Relaxed structures: CoNi2Cu3Al6

The amount of Cd in CoNi2Cu3Al6 was varied, by putting it in place of one Al atom (8-fold site) in cells of 48, 24 and 12 atoms. In each cell the atoms and the lattice relaxed.

CoNi2Cu3Al6 (Cmmm), spin-polarized, relaxed in HSEsol (doubtful):
{"group": "Cmmm", "cell": {"a": 5.819, "b": 17.214, "c": 2.908}, "sites": [["Al", "4f", 0.25, 0.25, 0.5], ["Al", "8q", 0.2347, 0.4163, 0.5], ["Co", "2b", 0, 0.5, 0], ["Cu", "2a", 0, 0, 0], ["Cu", "4i", 0, 0.1645, 0], ["Ni", "4i", 0, 0.3314, 0]]}

Cd substituting for Al (8-fold site) in CoNi2Cu3Al6 (Cmmm), 4.17% Cd, spin-polarized, relaxed in PBEsol:
{"group": "C2/m", "cell": {"a": 11.816, "b": 11.55, "c": 9.142, "beta": 108.79}, "sites": [["Al", "2d", 0, 0.5, 0.5], ["Al", "4f", 0.25, 0.25, 0.5], ["Al", "4h", 0, 0.249, 0.5], ["Al", "4i", 0.0897, 0.5, 0.8339], ["Al", "4i", 0.0942, 0, 0.8339], ["Al", "4i", 0.1717, 0.5, 0.1648], ["Al", "4i", 0.1761, 0, 0.1634], ["Al", "4i", 0.2499, 0.5, 0.4994], ["Al", "8j", 0.0916, 0.2495, 0.8351], ["Al", "8j", 0.1724, 0.2482, 0.1606], ["Cd", "2c", 0, 0, 0.5], ["Co", "8j", 0.2477, 0.3754, 0.0007], ["Cu", "4g", 0, 0.1216, 0], ["Cu", "4g", 0, 0.375, 0], ["Cu", "8j", 0.0827, 0.3731, 0.3271], ["Cu", "8j", 0.0843, 0.1276, 0.3196], ["Ni", "8j", 0.1662, 0.3751, 0.6635], ["Ni", "8j", 0.1755, 0.1311, 0.671]]}

Cd substituting for Al (8-fold site) in CoNi2Cu3Al6 (Cmmm), 4.17% Cd, spin-polarized, relaxed in HSEsol (doubtful):
{"group": "C2/m", "cell": {"a": 11.634, "b": 11.634, "c": 9.162, "beta": 108.42}, "sites": [["Al", "2d", 0, 0.5, 0.5], ["Al", "4f", 0.25, 0.25, 0.5], ["Al", "4h", 0, 0.2496, 0.5], ["Al", "4i", 0.09, 0.5, 0.8318], ["Al", "4i", 0.0928, 0, 0.8313], ["Al", "4i", 0.1736, 0.5, 0.1679], ["Al", "4i", 0.176, 0, 0.1668], ["Al", "4i", 0.2498, 0.5, 0.4992], ["Al", "8j", 0.0912, 0.2503, 0.8328], ["Al", "8j", 0.1733, 0.2489, 0.1636], ["Cd", "2c", 0, 0, 0.5], ["Co", "8j", 0.2491, 0.3754, 0.0007], ["Cu", "4g", 0, 0.1228, 0], ["Cu", "4g", 0, 0.376, 0], ["Cu", "8j", 0.0829, 0.3732, 0.3288], ["Cu", "8j", 0.0844, 0.1285, 0.3222], ["Ni", "8j", 0.1661, 0.3752, 0.6631], ["Ni", "8j", 0.1747, 0.1317, 0.6705]]}

Cd substituting for Al (8-fold site) in CoNi2Cu3Al6 (Cmmm), 4.17% Cd, spin-polarized, relaxed in HSE06 (doubtful):
{"group": "C2/m", "cell": {"a": 11.73, "b": 11.749, "c": 9.237, "beta": 108.42}, "sites": [["Al", "2d", 0, 0.5, 0.5], ["Al", "4f", 0.25, 0.25, 0.5], ["Al", "4h", 0, 0.2497, 0.5], ["Al", "4i", 0.0897, 0.5, 0.8313], ["Al", "4i", 0.0933, 0, 0.8313], ["Al", "4i", 0.1736, 0.5, 0.1685], ["Al", "4i", 0.1765, 0, 0.1672], ["Al", "4i", 0.2496, 0.5, 0.4993], ["Al", "8j", 0.0913, 0.2501, 0.8324], ["Al", "8j", 0.1735, 0.2488, 0.1639], ["Cd", "2c", 0, 0, 0.5], ["Co", "8j", 0.2486, 0.3753, 0.0005], ["Cu", "4g", 0, 0.1227, 0], ["Cu", "4g", 0, 0.3757, 0], ["Cu", "8j", 0.0829, 0.373, 0.329], ["Cu", "8j", 0.0843, 0.1286, 0.3219], ["Ni", "8j", 0.1659, 0.3752, 0.6629], ["Ni", "8j", 0.1751, 0.1318, 0.6704]]}

Cd substituting for Al (8-fold site) in CoNi2Cu3Al6 (Cmmm), 8.33% Cd, spin-polarized, relaxed in PBEsol:
{"group": "P2/m", "cell": {"a": 5.968, "b": 5.76, "c": 9.159, "beta": 108.82}, "sites": [["Al", "1c", 0, 0, 0.5], ["Al", "1g", 0.5, 0, 0.5], ["Al", "1h", 0.5, 0.5, 0.5], ["Al", "2m", 0.1839, 0, 0.8344], ["Al", "2m", 0.3423, 0, 0.1569], ["Al", "2n", 0.1849, 0.5, 0.8331], ["Al", "2n", 0.3466, 0.5, 0.1625], ["Cd", "1f", 0, 0.5, 0.5], ["Co", "2j", 0.5, 0.2512, 0], ["Cu", "2i", 0, 0.255, 0], ["Cu", "4o", 0.1705, 0.2413, 0.3201], ["Ni", "4o", 0.3527, 0.2399, 0.6718]]}

Cd substituting for Al (8-fold site) in CoNi2Cu3Al6 (Cmmm), 8.33% Cd, spin-polarized, relaxed in HSEsol (doubtful):
{"group": "P2/m", "cell": {"a": 5.807, "b": 5.893, "c": 9.145, "beta": 108.32}, "sites": [["Al", "1c", 0, 0, 0.5], ["Al", "1g", 0.5, 0, 0.5], ["Al", "1h", 0.5, 0.5, 0.5], ["Al", "2m", 0.1831, 0, 0.834], ["Al", "2m", 0.3438, 0, 0.16], ["Al", "2n", 0.1837, 0.5, 0.8311], ["Al", "2n", 0.3497, 0.5, 0.1675], ["Cd", "1f", 0, 0.5, 0.5], ["Co", "2j", 0.5, 0.2517, 0], ["Cu", "2i", 0, 0.2562, 0], ["Cu", "4o", 0.1696, 0.2393, 0.3227], ["Ni", "4o", 0.3495, 0.2365, 0.6707]]}

Cd substituting for Al (8-fold site) in CoNi2Cu3Al6 (Cmmm), 8.33% Cd, spin-polarized, relaxed in HSE06 (doubtful):
{"group": "P2/m", "cell": {"a": 5.848, "b": 5.963, "c": 9.225, "beta": 108.29}, "sites": [["Al", "1c", 0, 0, 0.5], ["Al", "1g", 0.5, 0, 0.5], ["Al", "1h", 0.5, 0.5, 0.5], ["Al", "2m", 0.1832, 0, 0.8339], ["Al", "2m", 0.3439, 0, 0.1601], ["Al", "2n", 0.1839, 0.5, 0.8309], ["Al", "2n", 0.3503, 0.5, 0.1681], ["Cd", "1f", 0, 0.5, 0.5], ["Co", "2j", 0.5, 0.2519, 0], ["Cu", "2i", 0, 0.2568, 0], ["Cu", "4o", 0.1694, 0.2391, 0.3224], ["Ni", "4o", 0.3497, 0.2357, 0.6708]]}

Cd substituting for Al (8-fold site) in CoNi2Cu3Al6 (Cmmm), 16.7% Cd, spin-polarized, relaxed in PBEsol:
12
Lattice="0 0 -2.8523 -6.076 -0.0258 0 -3 8.7455 0" pbc="T T T"
Al -4.465 1.334 -1.426
Al -1.644 1.464 -1.426
Al -4.538 4.36 -1.426
Cd -1.5 4.373 -1.426
Al -7.432 7.256 -1.426
Al -4.611 7.386 -1.426
Co -3.038 -0.013 0
Cu 0 0 0
Cu -5.96 2.715 0
Ni -3.213 2.801 0
Ni -5.863 5.919 0
Cu -3.116 6.005 0

Cd substituting for Al (8-fold site) in CoNi2Cu3Al6 (Cmmm), 16.7% Cd, spin-polarized, relaxed in HSEsol (doubtful):
12
Lattice="0 0 -2.9002 -5.9445 -0.0317 0 -2.9267 8.7666 0" pbc="T T T"
Al -4.363 1.366 -1.45
Al -1.608 1.471 -1.45
Al -4.436 4.367 -1.45
Cd -1.463 4.383 -1.45
Al -7.263 7.264 -1.45
Al -4.508 7.369 -1.45
Co -2.972 -0.016 0
Cu 0 0 0
Cu -5.84 2.735 0
Ni -3.132 2.809 0
Ni -5.739 5.926 0
Cu -3.032 6 0

Cd substituting for Al (8-fold site) in CoNi2Cu3Al6 (Cmmm), 16.7% Cd, spin-polarized, relaxed in HSE06 (doubtful):
12
Lattice="0 0 -2.9042 -6.0458 -0.0283 0 -2.9822 8.8955 0" pbc="T T T"
Al -4.445 1.396 -1.452
Al -1.633 1.511 -1.452
Al -4.514 4.434 -1.452
Cd -1.491 4.448 -1.452
Al -7.396 7.357 -1.452
Al -4.583 7.471 -1.452
Co -3.023 -0.014 0
Cu 0 0 0
Cu -5.936 2.78 0
Ni -3.199 2.851 0
Ni -5.829 6.016 0
Cu -3.092 6.087 0
